Relaxed structures: CoF2

In strained CoF2, one Co atom in 8 was replaced by Al, Fe or In. All runs used one cell of 24 atoms, in which the atoms and the lattice normal to the strained plane relaxed.

In substituting for Co in CoF2 (P42/mnm), under -1.6% of biaxial strain in the (001) plane, 1 in 8, spin-polarized, relaxed in PBEsol:
{"group": "Fmmm", "cell": {"a": 6.64, "b": 12.846, "c": 12.846}, "sites": [["Co", "4b", 0, 0, 0.5], ["Co", "8c", 0, 0.25, 0.25], ["Co", "8d", 0.25, 0, 0.25], ["Co", "8e", 0.25, 0.25, 0], ["F", "8i", 0, 0, 0.1574], ["F", "8i", 0, 0, 0.3481], ["F", "16k", 0.25, 0.1524, 0.25], ["F", "16m", 0, 0.2452, 0.0967], ["F", "16o", 0.2463, 0.0975, 0.5], ["In", "4a", 0, 0, 0]]}
